Relaxed structures: ZrRh5Al4

Films of ZrRh5Al4 were cut with (110) or (101) faces. Each has the bulk's composition, and bare surfaces. Indices refer to the conventional cell of the ordered crystal (P4/mmm). The in-plane lattice was held at the bulk's, and all atoms relaxed.

ZrRh5Al4 (P4/mmm), relaxed in PBEsol:
{"group": "P4/mmm", "cell": {"a": 2.955, "c": 15.935}, "sites": [["Al", "2g", 0, 0, 0.2138], ["Al", "2g", 0, 0, 0.405], ["Rh", "1d", 0.5, 0.5, 0.5], ["Rh", "2h", 0.5, 0.5, 0.1227], ["Rh", "2h", 0.5, 0.5, 0.3128], ["Zr", "1a", 0, 0, 0]]}

ZrRh5Al4 (P4/mmm), relaxed in r2SCAN+SOC:
{"group": "P4/mmm", "cell": {"a": 2.967, "c": 15.958}, "sites": [["Al", "2g", 0, 0, 0.2144], ["Al", "2g", 0, 0, 0.4051], ["Rh", "1d", 0.5, 0.5, 0.5], ["Rh", "2h", 0.5, 0.5, 0.1234], ["Rh", "2h", 0.5, 0.5, 0.3132], ["Zr", "1a", 0, 0, 0]]}

The (110) surface of ZrRh5Al4 (P4/mmm), 8.4 Å film, relaxed in r2SCAN:
40
Lattice="15.9596 0 0 0 4.1962 0 0 0 19.2689" pbc="T T F"
Zr 0 2.098 6.037
Al 3.332 2.098 6.412
Al 12.628 2.098 6.412
Rh 1.799 0 6.524
Rh 14.16 0 6.524
Al 6.421 2.098 6.504
Al 9.539 2.098 6.504
Rh 4.878 0 6.596
Rh 7.98 0 6.597
Rh 11.082 0 6.596
Zr 0 0 8.449
Al 3.332 0 8.578
Al 6.426 0 8.576
Al 9.534 0 8.576
Al 12.628 0 8.578
Rh 1.773 2.098 8.562
Rh 4.88 2.098 8.627
Rh 7.98 2.098 8.631
Rh 11.079 2.098 8.627
Rh 14.186 2.098 8.562
Rh 4.88 0 10.642
Rh 7.98 0 10.638
Rh 11.079 0 10.642
Rh 1.773 0 10.707
Rh 14.186 0 10.707
Al 3.332 2.098 10.691
Al 6.426 2.098 10.692
Al 9.534 2.098 10.692
Al 12.628 2.098 10.691
Zr 0 2.098 10.82
Rh 1.799 2.098 12.745
Rh 4.878 2.098 12.673
Rh 7.98 2.098 12.672
Rh 11.082 2.098 12.673
Rh 14.16 2.098 12.745
Al 6.421 0 12.764
Al 9.539 0 12.764
Al 3.332 0 12.856
Al 12.628 0 12.856
Zr 0 0 13.232

The (110) surface of ZrRh5Al4 (P4/mmm), 8.4 Å film, relaxed in PBEsol:
40
Lattice="15.935 0 0 0 4.1788 0 0 0 19.2689" pbc="T T F"
Zr 0 2.089 6.083
Al 3.322 2.089 6.408
Al 12.613 2.089 6.408
Rh 1.788 0 6.545
Rh 14.147 0 6.545
Al 6.409 2.089 6.496
Al 9.526 2.089 6.496
Rh 4.865 0 6.607
Rh 7.967 0 6.608
Rh 11.07 0 6.607
Zr 0 0 8.466
Al 3.322 0 8.587
Al 6.414 0 8.585
Al 9.521 0 8.585
Al 12.613 0 8.587
Rh 1.76 2.089 8.564
Rh 4.87 2.089 8.627
Rh 7.967 2.089 8.63
Rh 11.065 2.089 8.627
Rh 14.175 2.089 8.564
Rh 4.87 0 10.642
Rh 7.967 0 10.639
Rh 11.065 0 10.642
Rh 1.76 0 10.704
Rh 14.175 0 10.704
Al 3.322 2.089 10.682
Al 6.414 2.089 10.684
Al 9.521 2.089 10.684
Al 12.613 2.089 10.682
Zr 0 2.089 10.803
Rh 1.788 2.089 12.724
Rh 4.865 2.089 12.662
Rh 7.967 2.089 12.661
Rh 11.07 2.089 12.662
Rh 14.147 2.089 12.724
Al 6.409 0 12.773
Al 9.526 0 12.773
Al 3.322 0 12.861
Al 12.613 0 12.861
Zr 0 0 13.186

The (101) surface of ZrRh5Al4 (P4/mmm), 8.7 Å film, relaxed in r2SCAN:
30
Lattice="16.2331 0 0 0 2.9672 0 0 0 21.1646" pbc="T T F"
Al 9.103 0 6.572
Rh 1.617 1.484 6.79
Al 12.347 0 7.158
Rh 4.551 1.484 7.327
Zr 15.911 0 7.602
Rh 7.524 1.484 7.669
Rh 10.525 1.484 8.018
Al 2.899 0 8.406
Rh 13.583 1.484 8.647
Al 5.778 0 8.854
Al 8.725 0 9.327
Rh 1.131 1.484 9.573
Al 11.794 0 9.865
Rh 4.088 1.484 10.217
Zr 15.153 0 10.582
Rh 7.037 1.484 10.582
Rh 9.986 1.484 10.948
Al 2.28 0 11.299
Rh 12.943 1.484 11.592
Al 5.349 0 11.838
Al 8.295 0 12.31
Rh 0.49 1.484 12.518
Al 11.175 0 12.759
Rh 3.548 1.484 13.147
Rh 6.549 1.484 13.495
Zr 14.396 0 13.562
Rh 9.523 1.484 13.838
Al 1.727 0 14.006
Rh 12.457 1.484 14.375
Al 4.971 0 14.592

The (101) surface of ZrRh5Al4 (P4/mmm), 8.7 Å film, relaxed in PBEsol:
30
Lattice="16.2066 0 0 0 2.9549 0 0 0 21.1646" pbc="T T F"
Al 9.086 0 6.566
Rh 1.622 1.477 6.814
Al 12.342 0 7.154
Rh 4.538 1.477 7.332
Zr 15.889 0 7.621
Rh 7.5 1.477 7.671
Rh 10.512 1.477 8.02
Al 2.892 0 8.42
Rh 13.581 1.477 8.659
Al 5.766 0 8.859
Al 8.711 0 9.322
Rh 1.117 1.477 9.58
Al 11.783 0 9.857
Rh 4.075 1.477 10.229
Zr 15.129 0 10.582
Rh 7.025 1.477 10.582
Rh 9.976 1.477 10.936
Al 2.268 0 11.307
Rh 12.933 1.477 11.585
Al 5.34 0 11.843
Al 8.285 0 12.305
Rh 0.47 1.477 12.505
Al 11.159 0 12.745
Rh 3.539 1.477 13.145
Zr 14.368 0 13.543
Rh 6.55 1.477 13.494
Rh 9.513 1.477 13.833
Al 1.709 0 14.011
Rh 12.428 1.477 14.351
Al 4.964 0 14.599

The (101) surface of ZrRh5Al4 (P4/mmm), 8.7 Å film, relaxed in r2SCAN+SOC:
30
Lattice="16.231 0 0 0 2.9675 0 0 0 21.1646" pbc="T T F"
Al 9.1 0 6.571
Rh 1.619 1.484 6.788
Al 12.345 0 7.157
Rh 4.551 1.484 7.326
Zr 15.91 0 7.602
Rh 7.521 1.484 7.669
Rh 10.524 1.484 8.017
Al 2.898 0 8.406
Rh 13.583 1.484 8.644
Al 5.777 0 8.856
Al 8.724 0 9.326
Rh 1.13 1.484 9.574
Al 11.793 0 9.864
Rh 4.086 1.484 10.217
Zr 15.151 0 10.582
Rh 7.036 1.484 10.582
Rh 9.986 1.484 10.947
Al 2.279 0 11.301
Rh 12.942 1.484 11.591
Al 5.348 0 11.838
Al 8.294 0 12.309
Rh 0.489 1.484 12.52
Al 11.174 0 12.759
Rh 3.548 1.484 13.148
Rh 6.55 1.484 13.496
Zr 14.393 0 13.562
Rh 9.521 1.484 13.839
Al 1.726 0 14.008
Rh 12.453 1.484 14.377
Al 4.972 0 14.594
